Relaxed structures: Sr2CaZn9

Films of Sr2CaZn9 with (100) faces were cut to different thicknesses. Each has the bulk's composition, and bare surfaces. Indices refer to the conventional cell of the ordered crystal (C2/m). The in-plane lattice was held at the bulk's, and all atoms relaxed.

The (100) surface of Sr2CaZn9 (C2/m), 4.5 Å film, relaxed in r2SCAN:
12
Lattice="5.6034 0 0 0 9.2649 0 0 0 16.081" pbc="T T F"
Sr 2.802 3.928 6.242
Zn 0 8.137 6.723
Zn 1.495 1.036 7.038
Zn 4.108 1.036 7.038
Zn 0 5.672 7.084
Zn 0 2.946 8.041
Ca 2.802 7.579 8.041
Zn 0 0.22 8.997
Zn 1.495 4.857 9.043
Zn 4.108 4.857 9.043
Zn 0 7.02 9.358
Sr 2.802 1.965 9.839

The (100) surface of Sr2CaZn9 (C2/m), 4.5 Å film, relaxed in PBEsol:
12
Lattice="5.5465 0 0 0 9.195 0 0 0 16.081" pbc="T T F"
Sr 2.773 3.907 6.292
Zn 0 8.074 6.71
Zn 1.476 1.026 7.011
Zn 4.07 1.026 7.011
Zn 0 5.622 7.086
Zn 0 2.924 8.041
Ca 2.773 7.522 8.041
Zn 0 0.226 8.995
Zn 1.476 4.823 9.07
Zn 4.07 4.823 9.07
Zn 0 6.97 9.371
Sr 2.773 1.941 9.789

The (100) surface of Sr2CaZn9 (C2/m), 9.0 Å film, relaxed in r2SCAN:
24
Lattice="5.6034 0 0 0 9.2649 0 0 0 20.5846" pbc="T T F"
Sr 2.802 4.03 6.26
Zn 1.328 0.966 6.749
Zn 4.276 0.966 6.749
Zn 0 7.986 6.75
Zn 0 5.61 7.336
Zn 0 3.044 7.848
Ca 2.802 7.518 8.033
Zn 0 0.094 9
Sr 2.802 1.749 9.348
Zn 1.489 4.794 9.341
Zn 4.115 4.794 9.341
Zn 0 6.917 9.642
Zn 2.802 6.555 10.942
Sr 0 2.458 11.236
Zn 1.313 8.678 11.243
Zn 4.291 8.678 11.243
Zn 2.802 4.113 11.584
Ca 0 5.953 12.551
Zn 2.802 1.163 12.737
Zn 2.802 7.862 13.249
Zn 1.474 3.241 13.836
Zn 4.129 3.241 13.836
Zn 2.802 5.485 13.835
Sr 0 0.177 14.324

The (100) surface of Sr2CaZn9 (C2/m), 9.0 Å film, relaxed in PBEsol:
24
Lattice="5.5465 0 0 0 9.195 0 0 0 20.5846" pbc="T T F"
Sr 2.773 3.991 6.318
Zn 1.351 0.942 6.761
Zn 4.195 0.942 6.761
Zn 0 7.919 6.758
Zn 0 5.544 7.346
Zn 0 2.982 7.881
Ca 2.773 7.448 8.058
Zn 0 0.117 8.993
Sr 2.773 1.737 9.357
Zn 1.471 4.746 9.353
Zn 4.076 4.746 9.353
Zn 0 6.87 9.638
Zn 2.773 6.5 10.947
Sr 0 2.438 11.228
Zn 1.302 8.625 11.231
Zn 4.244 8.625 11.231
Zn 2.773 4.058 11.592
Ca 0 5.922 12.526
Zn 2.773 1.193 12.703
Zn 2.773 7.826 13.239
Zn 1.422 3.234 13.824
Zn 4.124 3.234 13.824
Zn 2.773 5.451 13.827
Sr 0 0.184 14.266

The (100) surface of Sr2CaZn9 (C2/m), 13.5 Å film, relaxed in r2SCAN:
36
Lattice="5.6034 0 0 0 9.2649 0 0 0 25.0881" pbc="T T F"
Sr 2.802 4.04 6.321
Zn 1.345 0.93 6.702
Zn 4.259 0.93 6.702
Zn 0 7.929 6.84
Zn 0 5.533 7.453
Zn 0 2.979 7.843
Ca 2.802 7.518 8.194
Zn 0 0.124 8.975
Sr 2.802 1.814 9.264
Zn 1.497 4.803 9.477
Zn 4.106 4.803 9.477
Zn 0 6.915 9.699
Zn 1.454 8.665 11.041
Zn 4.149 8.665 11.041
Zn 2.802 6.441 11.128
Sr 0 2.444 11.218
Zn 2.802 3.944 11.758
Zn 2.802 1.26 12.544
Ca 0 5.893 12.544
Zn 2.802 7.842 13.33
Sr 0 0.077 13.87
Zn 1.454 3.121 14.047
Zn 4.149 3.121 14.047
Zn 2.802 5.344 13.96
Zn 0 4.871 15.389
Zn 1.497 6.983 15.611
Zn 4.106 6.983 15.611
Sr 2.802 0.707 15.824
Zn 0 2.397 16.113
Ca 2.802 4.268 16.894
Zn 0 8.806 17.246
Zn 0 6.253 17.635
Zn 0 3.857 18.248
Zn 1.345 1.591 18.386
Zn 4.259 1.591 18.386
Sr 2.802 7.746 18.768

The (100) surface of Sr2CaZn9 (C2/m), 13.5 Å film, relaxed in PBEsol:
36
Lattice="5.5465 0 0 0 9.195 0 0 0 25.0881" pbc="T T F"
Sr 2.773 3.992 6.39
Zn 1.358 0.908 6.734
Zn 4.188 0.908 6.734
Zn 0 7.861 6.857
Zn 0 5.473 7.466
Zn 0 2.93 7.896
Ca 2.773 7.449 8.223
Zn 0 0.137 8.985
Sr 2.773 1.787 9.296
Zn 1.475 4.743 9.492
Zn 4.071 4.743 9.492
Zn 0 6.854 9.711
Zn 2.773 6.385 11.128
Zn 1.427 8.601 11.055
Zn 4.12 8.601 11.055
Sr 0 2.419 11.225
Zn 2.773 3.898 11.767
Zn 2.773 1.251 12.544
Ca 0 5.848 12.544
Zn 2.773 7.799 13.321
Sr 0 0.083 13.863
Zn 1.427 3.096 14.033
Zn 4.12 3.096 14.033
Zn 2.773 5.312 13.96
Zn 0 4.843 15.377
Zn 1.475 6.953 15.596
Zn 4.071 6.953 15.596
Sr 2.773 0.715 15.792
Zn 0 2.365 16.104
Ca 2.773 4.248 16.866
Zn 0 8.767 17.192
Zn 0 6.224 17.623
Zn 0 3.836 18.231
Zn 1.358 1.594 18.355
Zn 4.188 1.594 18.355
Sr 2.773 7.705 18.698
